Relaxed structures: Sr4Zr4O11

In Sr4Zr4O11, every Sr atom was replaced by Ca or Ba. Each began in the structure of Sr4Zr4O11, and the atoms and the lattice relaxed within its symmetry.

Sr4Zr4O11 (Amm2), relaxed in HSE06 (VASP):
{"group": "Amm2", "cell": {"a": 8.324, "b": 8.163, "c": 8.181}, "sites": [["O", "2a", 0, 0, 0.6929], ["O", "2b", 0.5, 0, 0.2021], ["O", "2b", 0.5, 0, 0.8098], ["O", "4d", 0, 0.2024, 0.9996], ["O", "4e", 0.5, 0.196, 0.5051], ["O", "8f", 0.2491, 0.2479, 0.2526], ["Sr", "4c", 0.249, 0, 0.0105], ["Sr", "4c", 0.2533, 0, 0.5065], ["Zr", "4d", 0, 0.2481, 0.753], ["Zr", "4e", 0.5, 0.2498, 0.756]]}

Ca4Zr4O11 (Amm2), unstable to distortion according to a learned potential, relaxed in PBEsol (VASP):
{"group": "Amm2", "cell": {"a": 8.096, "b": 8.049, "c": 8.05}, "sites": [["Ca", "4c", 0.241, 0, 0.4758], ["Ca", "4c", 0.256, 0, 0.0473], ["O", "2a", 0, 0, 0.2008], ["O", "2a", 0, 0, 0.8443], ["O", "2b", 0.5, 0, 0.6467], ["O", "4d", 0, 0.1769, 0.5139], ["O", "4e", 0.5, 0.1813, 0.9994], ["O", "8f", 0.2521, 0.2194, 0.261], ["Zr", "4d", 0, 0.2438, 0.7627], ["Zr", "4e", 0.5, 0.2369, 0.7528]]}

Ca4Zr4O11 (Amm2), unstable to distortion according to a learned potential, relaxed in HSE06 (VASP):
{"group": "Amm2", "cell": {"a": 8.141, "b": 8.077, "c": 8.056}, "sites": [["Ca", "4c", 0.2423, 0, 0.4794], ["Ca", "4c", 0.2555, 0, 0.0441], ["O", "2a", 0, 0, 0.2009], ["O", "2a", 0, 0, 0.8389], ["O", "2b", 0.5, 0, 0.661], ["O", "4d", 0, 0.1789, 0.5128], ["O", "4e", 0.5, 0.1822, 0.9997], ["O", "8f", 0.2513, 0.2243, 0.2591], ["Zr", "4d", 0, 0.2446, 0.7617], ["Zr", "4e", 0.5, 0.2409, 0.7536]]}

Ba4Zr4O11 (Amm2), relaxed in PBEsol (VASP):
{"group": "Amm2", "cell": {"a": 8.368, "b": 8.339, "c": 8.371}, "sites": [["Ba", "4c", 0.2519, 0, 0.4961], ["Ba", "4c", 0.2532, 0, 0.0002], ["O", "2a", 0, 0, 0.7806], ["O", "2b", 0.5, 0, 0.265], ["O", "2b", 0.5, 0, 0.7359], ["O", "4d", 0, 0.2341, 0.5033], ["O", "4e", 0.5, 0.2358, 0.9997], ["O", "8f", 0.2485, 0.244, 0.2501], ["Zr", "4d", 0, 0.2468, 0.7485], ["Zr", "4e", 0.5, 0.25, 0.7492]]}

Ca4Zr4O11 (Amm2), held on the lattice of Sr4Zr4O11, relaxed in r2SCAN (VASP):
{"group": "Amm2", "cell": {"a": 8.354, "b": 8.164, "c": 8.201}, "sites": [["Ca", "4c", 0.2378, 0, 0.48], ["Ca", "4c", 0.259, 0, 0.0497], ["O", "2a", 0, 0, 0.2019], ["O", "2a", 0, 0, 0.8324], ["O", "2b", 0.5, 0, 0.6627], ["O", "4d", 0, 0.1809, 0.5112], ["O", "4e", 0.5, 0.1844, 0.9995], ["O", "8f", 0.2515, 0.2252, 0.2573], ["Zr", "4d", 0, 0.2448, 0.7606], ["Zr", "4e", 0.5, 0.2386, 0.7558]]}

Ca4Zr4O11 (Amm2), held on the lattice of Sr4Zr4O11, relaxed in PBEsol (VASP):
{"group": "Amm2", "cell": {"a": 8.315, "b": 8.118, "c": 8.16}, "sites": [["Ca", "4c", 0.2363, 0, 0.4775], ["Ca", "4c", 0.2602, 0, 0.0524], ["O", "2a", 0, 0, 0.2002], ["O", "2a", 0, 0, 0.8331], ["O", "2b", 0.5, 0, 0.6582], ["O", "4d", 0, 0.1795, 0.511], ["O", "4e", 0.5, 0.1843, 0.0002], ["O", "8f", 0.252, 0.2219, 0.2583], ["Zr", "4d", 0, 0.2447, 0.7607], ["Zr", "4e", 0.5, 0.237, 0.7557]]}

Ca4Zr4O11 (Amm2), held on the lattice of Sr4Zr4O11, relaxed in HSE06 (VASP):
{"group": "Amm2", "cell": {"a": 8.324, "b": 8.164, "c": 8.179}, "sites": [["Ca", "4c", 0.2372, 0, 0.4794], ["Ca", "4c", 0.2601, 0, 0.051], ["O", "2a", 0, 0, 0.2028], ["O", "2a", 0, 0, 0.8286], ["O", "2b", 0.5, 0, 0.6678], ["O", "4d", 0, 0.1822, 0.5104], ["O", "4e", 0.5, 0.1856, 0.9999], ["O", "8f", 0.2514, 0.2257, 0.2566], ["Zr", "4d", 0, 0.2447, 0.7601], ["Zr", "4e", 0.5, 0.2389, 0.7562]]}
